Crystal record: Ir2Te3 (Pbcn)

This crystal was built from Ir2S3 (Pbcn) by replacing S by Te.

Method
Quantum ESPRESSO relaxed the cell in PBEsol, with GBRV 1.5 ultrasoft PBEsol pseudopotentials, cutoffs of 45 Ry for the orbitals and 360 Ry for the density, and Gaussian smearing of 0.02 eV. A copy was also relaxed with the machine-learned potential PET-OMAD-S+D3(BJ) and r2SCAN (VASP).

Computing times, on virtual CPUs of a shared Intel Xeon server
Method | k-points | One run
PBEsol (Quantum ESPRESSO) | 3×4×3 | 4.2 min on 8 CPUs
r2SCAN (VASP) | 3×4×3 | not given
r2SCAN-L (VASP) | 3×4×3 | not given
PET-OMAD-S+D3(BJ) | n/a | under 1 s on 1 CPU
One run is the wall time to compute the 20-atom cell from scratch, at fixed geometry with those k-points, plus any analysis of its bands, orbitals and charges, which differs between methods.

Properties
Property | Method and value
Formation energy (eV/atom) | PBEsol gives −0.145, PET-OMAD-S+D3(BJ) gives −0.148, r2SCAN gives −0.284
Volume per atom (Å³) | PBEsol gives 22.28, PET-OMAD-S+D3(BJ) gives 21.64, r2SCAN gives 22.50
Bulk modulus (GPa) | PET-OMAD-S+D3(BJ) gives 147

It has no band gap in PBEsol.

Stability
At 0 K, PET-OMAD-S+D3(BJ) finds no imaginary vibration in a supercell of 80 atoms.

Structure
The crystal is orthorhombic (Pbcn). Its primitive cell in extended XYZ format, in Å:
20
Lattice="9.5497 0 0 0 6.7939 0 0 0 6.8677" pbc="T T T"
Te 0 3.675 1.717
Te 0 3.119 5.151
Te 4.775 6.516 5.151
Te 4.775 0.278 1.717
Te 1.435 0.75 2.709
Te 8.115 6.044 4.159
Te 3.34 2.647 6.143
Te 6.209 4.147 0.725
Te 6.209 2.647 4.159
Te 3.34 4.147 2.709
Te 8.115 0.75 0.725
Te 1.435 6.044 6.143
Ir 1.046 1.688 0.21
Ir 8.503 5.106 6.658
Ir 3.729 1.709 3.643
Ir 5.821 5.085 3.224
Ir 5.821 1.709 6.658
Ir 3.729 5.085 0.21
Ir 8.503 1.688 3.224
Ir 1.046 5.106 3.643